Relaxed structures: Mo2SSe2Te

In Mo2SSe2Te, one Te atom in 4 (site 2 of 2) was replaced by As, Sb or Bi. All runs used one cell of 24 atoms, in which the atoms and the lattice relaxed.

Mo2SSe2Te (Cm), relaxed in r2SCAN+D3(BJ):
{"group": "Cm", "cell": {"a": 27.208, "b": 3.324, "c": 5.742, "beta": 101.05}, "sites": [["Mo", "2a", 0.1182, 0, 0.4306], ["Mo", "2a", 0.1183, 0.5, 0.9465], ["Mo", "2a", 0.3795, 0, 0.0516], ["Mo", "2a", 0.3797, 0.5, 0.5671], ["S", "2a", 0.0618, 0.5, 0.2215], ["S", "2a", 0.3237, 0, 0.6747], ["Se", "2a", 0.0576, 0, 0.7161], ["Se", "2a", 0.1811, 0.5, 0.3308], ["Se", "2a", 0.4399, 0.5, 0.2813], ["Se", "2a", 0.4428, 0, 0.7826], ["Te", "2a", 0.1883, 0, 0.8332], ["Te", "2a", 0.3092, 0.5, 0.164]]}

Mo2SSe2Te (started in Cm), relaxed in HSE06+D3(BJ):
24
Lattice="-1.0926 -3.2534 5.5099 1.0888 -3.2532 -5.5106 13.0342 1.6345 -0.056" pbc="T T T"
Se 12.368 -1.621 -3.996
S 5.415 -1.626 -3.703
Mo 3.767 -3.252 -3.121
Mo 10.416 -1.62 -2.432
Se 8.59 -3.246 -1.897
Se 1.81 -3.251 -1.559
S 11.715 -3.248 -1.266
S 11.716 0.006 -1.265
Te 5.232 -3.253 -0.893
Te 5.234 0 -0.893
Mo 3.209 -4.879 -0.286
Mo 3.211 -1.625 -0.286
Mo 9.874 -3.247 0.239
Mo 9.876 0.006 0.239
Te 7.853 -4.873 0.856
Te 7.855 -1.619 0.856
Se 1.201 -4.878 1.187
Se 1.202 -1.625 1.188
Se 11.277 -1.621 1.514
S 4.325 -1.626 1.807
Mo 2.676 -3.252 2.39
Mo 9.325 -1.62 3.079
Se 7.499 -3.246 3.613
Se 0.719 -3.251 3.951

As substituting for Te (site 2 of 2) in Mo2SSe2Te (Cm), 1 in 4, relaxed in r2SCAN+D3(BJ):
24
Lattice="-1.1269 -3.3199 5.6375 1.1267 -3.3198 -5.6375 13.2527 1.6603 -0.0986" pbc="T T T"
Se 12.519 -1.662 -4.137
S 5.536 -1.665 -3.789
Mo 3.908 -3.32 -3.157
Mo 10.552 -1.663 -2.534
Se 8.719 -3.319 -1.973
Se 1.921 -3.32 -1.584
S 11.849 -3.32 -1.352
S 11.844 0.001 -1.349
As 5.142 -3.32 -0.948
Te 5.343 0 -0.91
Mo 3.332 -4.957 -0.287
Mo 3.332 -1.682 -0.287
Mo 10.01 -3.319 0.193
Mo 9.997 0 0.195
Te 7.973 -4.966 0.823
Te 7.972 -1.673 0.823
Se 1.31 -4.976 1.238
Se 1.31 -1.663 1.238
Se 11.393 -1.657 1.502
S 4.41 -1.655 1.848
Mo 2.791 -3.32 2.448
Mo 9.424 -1.656 3.103
Se 7.606 -3.32 3.659
Se 0.836 -3.32 4.053

As substituting for Te (site 2 of 2) in Mo2SSe2Te (Cm), 1 in 4, relaxed in rVV10:
24
Lattice="-1.1333 -3.3752 5.7302 1.1331 -3.3752 -5.7302 13.402 1.6881 -0.0855" pbc="T T T"
Se 12.677 -1.689 -4.183
S 5.59 -1.693 -3.866
Mo 3.944 -3.375 -3.221
Mo 10.678 -1.691 -2.549
Se 8.809 -3.374 -1.978
Se 1.923 -3.375 -1.617
S 11.994 -3.375 -1.352
S 11.989 0.001 -1.349
As 5.21 -3.376 -0.977
Te 5.41 0 -0.939
Mo 3.363 -5.04 -0.301
Mo 3.363 -1.711 -0.301
Mo 10.132 -3.374 0.22
Mo 10.12 0 0.223
Te 8.06 -5.049 0.867
Te 8.06 -1.7 0.867
Se 1.305 -5.059 1.25
Se 1.305 -1.692 1.25
Se 11.544 -1.685 1.549
S 4.457 -1.682 1.864
Mo 2.82 -3.375 2.477
Mo 9.544 -1.683 3.181
Se 7.693 -3.375 3.746
Se 0.832 -3.375 4.113

As substituting for Te (site 2 of 2) in Mo2SSe2Te (Cm), 1 in 4, relaxed in HSE06+D3(BJ):
24
Lattice="-1.1004 -3.2507 5.5168 1.1035 -3.2509 -5.5163 12.6395 1.6193 -0.1605" pbc="T T T"
Se 12.027 -1.632 -4.104
S 5.388 -1.631 -3.704
Mo 3.764 -3.252 -3.086
Mo 10.069 -1.634 -2.544
Se 8.234 -3.256 -1.998
Se 1.777 -3.253 -1.559
S 11.374 -3.255 -1.38
S 11.363 -0.004 -1.376
As 5.003 -3.252 -0.907
Te 5.162 -0.001 -0.891
Mo 3.191 -4.857 -0.282
Mo 3.19 -1.648 -0.283
Mo 9.544 -3.255 0.126
Mo 9.526 -0.005 0.132
Te 7.518 -4.862 0.735
Te 7.516 -1.65 0.735
Se 1.185 -4.88 1.204
Se 1.184 -1.626 1.203
Se 10.926 -1.626 1.414
S 4.286 -1.622 1.813
Mo 2.659 -3.252 2.391
Mo 8.967 -1.625 2.972
Se 7.154 -3.256 3.511
Se 0.705 -3.253 3.956

Sb substituting for Te (site 2 of 2) in Mo2SSe2Te (Cm), 1 in 4, relaxed in r2SCAN+D3(BJ):
24
Lattice="-1.1156 -3.3077 5.6481 1.1156 -3.3077 -5.6481 13.5283 1.654 -0.0181" pbc="T T T"
Se 12.772 -1.653 -4.056
S 5.527 -1.656 -3.811
Mo 3.884 -3.308 -3.206
Mo 10.814 -1.653 -2.445
Se 8.984 -3.307 -1.885
Se 1.923 -3.308 -1.593
S 12.107 -3.308 -1.258
S 12.106 0.001 -1.258
Sb 5.443 -3.308 -0.944
Te 5.364 0 -0.938
Mo 3.306 -4.941 -0.287
Mo 3.306 -1.675 -0.287
Mo 10.26 -3.307 0.286
Mo 10.263 0 0.288
Te 8.227 -4.96 0.929
Te 8.226 -1.654 0.929
Se 1.289 -4.954 1.216
Se 1.289 -1.662 1.216
Se 11.656 -1.655 1.593
S 4.412 -1.652 1.837
Mo 2.788 -3.308 2.434
Mo 9.697 -1.654 3.203
Se 7.867 -3.308 3.765
Se 0.828 -3.308 4.054

Sb substituting for Te (site 2 of 2) in Mo2SSe2Te (Cm), 1 in 4, relaxed in rVV10:
24
Lattice="-1.123 -3.3628 5.7395 1.1227 -3.3627 -5.7395 13.6683 1.6819 -0.0081" pbc="T T T"
Se 12.919 -1.68 -4.103
S 5.584 -1.684 -3.887
Mo 3.921 -3.363 -3.267
Mo 10.929 -1.68 -2.461
Se 9.065 -3.362 -1.893
Se 1.924 -3.363 -1.628
S 12.242 -3.363 -1.26
S 12.241 0.001 -1.26
Sb 5.52 -3.363 -0.972
Te 5.432 0 -0.966
Mo 3.337 -5.02 -0.302
Mo 3.337 -1.705 -0.303
Mo 10.371 -3.362 0.311
Mo 10.374 0 0.313
Te 8.301 -5.043 0.969
Te 8.301 -1.681 0.969
Se 1.285 -5.037 1.226
Se 1.285 -1.689 1.226
Se 11.796 -1.682 1.637
S 4.461 -1.679 1.852
Mo 2.819 -3.363 2.461
Mo 9.806 -1.681 3.278
Se 7.941 -3.362 3.849
Se 0.825 -3.363 4.112

Sb substituting for Te (site 2 of 2) in Mo2SSe2Te (Cm), 1 in 4, relaxed in HSE06+D3(BJ):
24
Lattice="-1.0926 -3.243 5.5288 1.0933 -3.2426 -5.5285 12.8825 1.6201 -0.0911" pbc="T T T"
Se 12.242 -1.622 -4.038
S 5.383 -1.624 -3.724
Mo 3.742 -3.243 -3.14
Mo 10.297 -1.621 -2.465
Se 8.468 -3.243 -1.925
Se 1.788 -3.244 -1.568
S 11.593 -3.243 -1.296
S 11.59 0 -1.294
Sb 5.267 -3.244 -0.916
Te 5.205 -0.001 -0.909
Mo 3.172 -4.854 -0.287
Mo 3.172 -1.633 -0.288
Mo 9.75 -3.243 0.21
Mo 9.749 -0.001 0.211
Te 7.729 -4.861 0.835
Te 7.728 -1.626 0.835
Se 1.172 -4.857 1.181
Se 1.171 -1.629 1.181
Se 11.148 -1.622 1.492
S 4.29 -1.62 1.805
Mo 2.662 -3.244 2.391
Mo 9.203 -1.622 3.063
Se 7.374 -3.244 3.602
Se 0.702 -3.244 3.957

Bi substituting for Te (site 2 of 2) in Mo2SSe2Te (Cm), 1 in 4, relaxed in r2SCAN+D3(BJ):
24
Lattice="-1.1069 -3.3085 5.6495 1.1065 -3.3084 -5.6496 13.6435 1.655 0.0255" pbc="T T T"
Se 12.876 -1.652 -4.01
Mo 3.869 -3.308 -3.213
Mo 10.918 -1.651 -2.396
Se 9.094 -3.307 -1.833
Se 1.916 -3.308 -1.599
S 12.214 -3.308 -1.212
S 12.215 0.001 -1.211
Bi 5.57 -3.309 -0.935
Te 5.359 0 -0.947
Mo 3.297 -4.935 -0.295
Mo 3.297 -1.682 -0.296
Mo 10.37 -3.307 0.337
Mo 10.374 0.001 0.337
Te 8.337 -4.964 0.982
Te 8.337 -1.651 0.982
Se 1.287 -4.957 1.207
Se 1.287 -1.66 1.207
Se 11.769 -1.655 1.641
S 4.409 -4.964 1.828
S 4.409 -1.654 1.828
Mo 2.786 -3.309 2.426
Mo 9.81 -1.655 3.253
Se 7.979 -3.308 3.82
Se 0.831 -3.308 4.053

Bi substituting for Te (site 2 of 2) in Mo2SSe2Te (Cm), 1 in 4, relaxed in rVV10:
24
Lattice="-1.1136 -3.3643 5.7419 1.1131 -3.364 -5.7418 13.7684 1.6831 0.0341" pbc="T T T"
Se 13.007 -1.68 -4.06
Mo 3.905 -3.364 -3.275
Mo 11.018 -1.679 -2.416
Se 9.161 -3.363 -1.845
Se 1.919 -3.364 -1.631
S 12.333 -3.364 -1.217
S 12.334 0.001 -1.217
Bi 5.647 -3.364 -0.958
Te 5.429 0 -0.975
Mo 3.328 -5.019 -0.307
Mo 3.328 -1.71 -0.308
Mo 10.465 -3.363 0.359
Mo 10.469 0.001 0.359
Te 8.396 -5.048 1.019
Te 8.396 -1.678 1.019
Se 1.283 -5.041 1.221
Se 1.283 -1.686 1.221
Se 11.893 -1.682 1.682
S 4.459 -5.048 1.845
S 4.459 -1.681 1.845
Mo 2.817 -3.364 2.454
Mo 9.904 -1.684 3.326
Se 8.038 -3.363 3.9
Se 0.828 -3.364 4.111

Bi substituting for Te (site 2 of 2) in Mo2SSe2Te (Cm), 1 in 4, relaxed in HSE06+D3(BJ):
24
Lattice="-1.087 -3.238 5.5171 1.0855 -3.2373 -5.517 13.0764 1.6219 -0.037" pbc="T T T"
Se 12.42 -1.615 -3.973
S 5.382 -1.618 -3.722
Mo 3.726 -3.237 -3.133
Mo 10.475 -1.613 -2.404
Se 8.652 -3.234 -1.868
Se 1.776 -3.237 -1.57
S 11.769 -3.235 -1.234
S 11.772 0.003 -1.233
Bi 5.414 -3.238 -0.906
Te 5.228 0 -0.911
Mo 3.169 -4.839 -0.298
Mo 3.17 -1.636 -0.299
Mo 9.926 -3.235 0.27
Mo 9.931 0.003 0.27
Te 7.902 -4.857 0.894
Te 7.902 -1.612 0.894
Se 1.175 -4.851 1.169
Se 1.176 -1.623 1.169
Se 11.333 -1.617 1.545
S 4.295 -1.619 1.795
Mo 2.664 -3.238 2.385
Mo 9.388 -1.619 3.113
Se 7.552 -3.235 3.653
Se 0.702 -3.238 3.949
